Relaxed structures: PtPd2Cd

Biaxial strain was applied to PtPd2Cd in the (100) plane. Positive strain is tensile. Indices refer to the conventional cell of the ordered crystal (C2/m). On the hexagonal axes of the simpler crystal in which Cd and Pt aren't told apart, (100) is of the type {0001}. The atoms and the rest of the lattice relaxed, so that the only stress is the imposed one.

PtPd2Cd (C2/m), +0.75% biaxial strain in the (100) plane, relaxed in PBEsol (VASP):
{"group": "C2/m", "cell": {"a": 9.129, "b": 2.855, "c": 4.915, "beta": 100.48}, "sites": [["Cd", "2a", 0, 0, 0], ["Pd", "4i", 0.2477, 0, 0.7419], ["Pt", "2d", 0, 0.5, 0.5]]}

PtPd2Cd (C2/m), +1.5% biaxial strain in the (100) plane, relaxed in PBEsol (VASP):
{"group": "C2/m", "cell": {"a": 9.076, "b": 2.876, "c": 4.952, "beta": 100.62}, "sites": [["Cd", "2a", 0, 0, 0], ["Pd", "4i", 0.2477, 0, 0.7411], ["Pt", "2d", 0, 0.5, 0.5]]}

PtPd2Cd (C2/m), +2.25% biaxial strain in the (100) plane, relaxed in PBEsol (VASP):
{"group": "C2/m", "cell": {"a": 9.024, "b": 2.897, "c": 4.988, "beta": 100.78}, "sites": [["Cd", "2a", 0, 0, 0], ["Pd", "4i", 0.2477, 0, 0.7403], ["Pt", "2d", 0, 0.5, 0.5]]}

PtPd2Cd (C2/m), +2.25% biaxial strain in the (100) plane, other dimensions held, relaxed in PBEsol (VASP):
{"group": "C2/m", "cell": {"a": 9.19, "b": 2.897, "c": 4.988, "beta": 100.57}, "sites": [["Cd", "2a", 0, 0, 0], ["Pd", "4i", 0.2472, 0, 0.74], ["Pt", "2d", 0, 0.5, 0.5]]}
